Relaxed structures: Ga3AlP2Sb2

In Ga3AlP2Sb2, every Ga atom was replaced by B or In. Each began in the structure of Ga3AlP2Sb2, and the atoms and the lattice relaxed within its symmetry.

Ga3AlP2Sb2 (Amm2), relaxed in PBE+D3(BJ) (GPAW):
{"group": "Amm2", "cell": {"a": 4.1, "b": 8.19, "c": 11.633}, "sites": [["Al", "2b", 0.5, 0, 0.485], ["Ga", "2b", 0.5, 0, 0.9884], ["Ga", "4d", 0, 0.2487, 0.7627], ["P", "4e", 0.5, 0.2499, 0.3757], ["Sb", "2a", 0, 0, 0.1259], ["Sb", "2a", 0, 0, 0.6238]]}

Ga3AlP2Sb2 (Amm2), relaxed in PBEsol (SIESTA):
{"group": "Amm2", "cell": {"a": 4.108, "b": 8.217, "c": 11.67}, "sites": [["Al", "2b", 0.5, 0, 0.4849], ["Ga", "2b", 0.5, 0, 0.9878], ["Ga", "4d", 0, 0.2486, 0.7631], ["P", "4e", 0.5, 0.249, 0.8753], ["Sb", "2a", 0, 0, 0.126], ["Sb", "2a", 0, 0, 0.6243]]}

B3AlP2Sb2 (Amm2), relaxed in PBEsol (SIESTA):
{"group": "Amm2", "cell": {"a": 3.474, "b": 7.43, "c": 10.488}, "sites": [["Al", "2b", 0.5, 0, 0.4695], ["B", "2b", 0.5, 0, 0.9833], ["B", "4d", 0, 0.245, 0.7667], ["P", "4e", 0.5, 0.223, 0.8698], ["Sb", "2a", 0, 0, 0.1289], ["Sb", "2a", 0, 0, 0.6453]]}

In3AlP2Sb2 (Amm2), relaxed in PBE+D3(BJ) (GPAW):
{"group": "Amm2", "cell": {"a": 4.325, "b": 8.573, "c": 12.209}, "sites": [["Al", "2b", 0.5, 0, 0.487], ["In", "2b", 0.5, 0, 0.9871], ["In", "4d", 0, 0.2486, 0.7634], ["P", "4e", 0.5, 0.2388, 0.3798], ["Sb", "2a", 0, 0, 0.1246], ["Sb", "2a", 0, 0, 0.6149]]}

In3AlP2Sb2 (Amm2), relaxed in PBEsol (SIESTA):
{"group": "Amm2", "cell": {"a": 4.351, "b": 8.624, "c": 12.28}, "sites": [["Al", "2b", 0.5, 0, 0.4873], ["In", "2b", 0.5, 0, 0.9873], ["In", "4d", 0, 0.2485, 0.7631], ["P", "4e", 0.5, 0.2392, 0.3796], ["Sb", "2a", 0, 0, 0.1247], ["Sb", "2a", 0, 0, 0.6153]]}

In3AlP2Sb2 (Amm2), held on the lattice of Ga3AlP2Sb2, relaxed in PBE (VASP):
{"group": "Amm2", "cell": {"a": 4.144, "b": 8.274, "c": 11.754}, "sites": [["Al", "2b", 0.5, 0, 0.4859], ["In", "2b", 0.5, 0, 0.9852], ["In", "4d", 0, 0.2464, 0.7641], ["P", "4e", 0.5, 0.2383, 0.3805], ["Sb", "2a", 0, 0, 0.1257], ["Sb", "2a", 0, 0, 0.6141]]}

In3AlP2Sb2 (Amm2), held on the lattice of Ga3AlP2Sb2, relaxed in PBEsol (SIESTA):
{"group": "Amm2", "cell": {"a": 4.112, "b": 8.217, "c": 11.659}, "sites": [["Al", "2b", 0.5, 0, 0.486], ["In", "2b", 0.5, 0, 0.9852], ["In", "4d", 0, 0.2457, 0.764], ["P", "4e", 0.5, 0.2389, 0.3803], ["Sb", "2a", 0, 0, 0.1261], ["Sb", "2a", 0, 0, 0.6139]]}
